Orthorhombic Sb3Fe2AlO9 from first principles

Sb3Fe2AlO9 was built from Bi3Fe2AlO9 (C2/m; itself made from BiFeO3 by substitution) by replacing Bi by Sb.

How was it computed?
The geometry is from PBEsol (VASP, 520 eV cutoff) under symmetry constraints. Values from the machine-learned potential PET-OMat-S follow a separate relaxation.

Computing times, on virtual CPUs of a shared server
Method | k-points | One run
PBEsol (VASP) | 6×6×8 | 2.2 min on 16 CPUs
PET-OMat-S | n/a | under 1 s on 1 CPU
One run is the wall time to compute the 15-atom cell from scratch, at fixed geometry with those k-points, plus any analysis of its bands, orbitals and charges, which differs between methods.

A machine-learned potential finds that this structure, once disturbed, distorts and gains at least 299 meV per atom. The density of states is a broadened average over interpolated bands, and can be 20% or more from the value at the Fermi level itself. PBEsol often misses the gap of magnetic compounds like this one. Bulk Sb3Fe2AlO9 was computed with parallel spins. At its relaxed geometry under PBEsol, one antiparallel start ends about 395 meV per magnetic atom higher, and no other order was tried.

Where are the atoms?
data_Sb3Fe2AlO9
_symmetry_space_group_name_H-M 'Cmmm'
_symmetry_Int_Tables_number 65
_cell_length_a 5.343
_cell_length_b 16.115
_cell_length_c 3.722
_cell_angle_alpha 90
_cell_angle_beta 90
_cell_angle_gamma 90
loop_
_atom_site_label
_atom_site_fract_x
_atom_site_fract_y
_atom_site_fract_z
O1 0 0.1527 0
O2 0.25 0.25 0.5
O3 0.2625 0.084 0.5
O4 0 0.5 0
Al1 0 0.5 0.5
Fe1 0 0.171 0.5
Sb1 0 0.3495 0
Sb2 0 0 0

What is known of its stability?
At 0 K, PET-OMat-S finds it unstable, with imaginary vibration at the zone centre (down to 270i cm⁻¹).

What does the calculation predict?
Property | PBEsol | PET-OMat-S
Formation energy (eV/atom) | −1.340 | n/a
Spin moment per atom (μB) | 0.36 | n/a
Volume per atom (Å³) | 10.68 | 11.82
Density of states within 0.4 eV of E_F (states/eV per atom) | 0.37 | n/a

It has no band gap in PBEsol, and the states at the Fermi level are mainly Fe d.